Relaxed structures: Ga2Al3As4Sb

In Ga2Al3As4Sb, every Ga atom was replaced by B or In. Each began in the structure of Ga2Al3As4Sb, and the atoms and the lattice relaxed within its symmetry.

Ga2Al3As4Sb (R3m), relaxed in PBEsol (GPAW):
{"group": "R3m", "cell": {"a": 4.087, "c": 50.115}, "sites": [["Al", "3a", 0, 0, 0.3964], ["Al", "3a", 0, 0, 0.8034], ["Al", "3a", 0, 0, 0.9984], ["As", "3a", 0, 0, 0.1523], ["As", "3a", 0, 0, 0.3473], ["As", "3a", 0, 0, 0.5508], ["As", "3a", 0, 0, 0.9493], ["Ga", "3a", 0, 0, 0.2016], ["Ga", "3a", 0, 0, 0.6], ["Sb", "3a", 0, 0, 0.7505]]}

In2Al3As4Sb (R3m), relaxed in PBEsol (GPAW):
{"group": "R3m", "cell": {"a": 4.196, "c": 51.44}, "sites": [["Al", "3a", 0, 0, 0.1994], ["Al", "3a", 0, 0, 0.6034], ["Al", "3a", 0, 0, 0.9988], ["As", "3a", 0, 0, 0.0465], ["As", "3a", 0, 0, 0.4489], ["As", "3a", 0, 0, 0.6513], ["As", "3a", 0, 0, 0.8519], ["In", "3a", 0, 0, 0.398], ["In", "3a", 0, 0, 0.8006], ["Sb", "3a", 0, 0, 0.251]]}

In2Al3As4Sb (Cm), held on the lattice of Ga2Al3As4Sb, relaxed in PBEsol (GPAW):
{"group": "Cm", "cell": {"a": 7.078, "b": 4.088, "c": 16.869, "beta": 98.03}, "sites": [["Al", "2a", 0.1035, 0.5, 0.8104], ["Al", "2a", 0.1992, 0, 0.5976], ["Al", "2a", 0.4985, 0.5, 0.9956], ["As", "2a", 0.0462, 0, 0.1389], ["As", "2a", 0.1515, 0.5, 0.9545], ["As", "2a", 0.3522, 0.5, 0.5566], ["As", "2a", 0.449, 0, 0.347], ["In", "2a", 0.3009, 0.5, 0.4027], ["In", "2a", 0.3981, 0, 0.1944], ["Sb", "2a", 0.2508, 0, 0.7523]]}
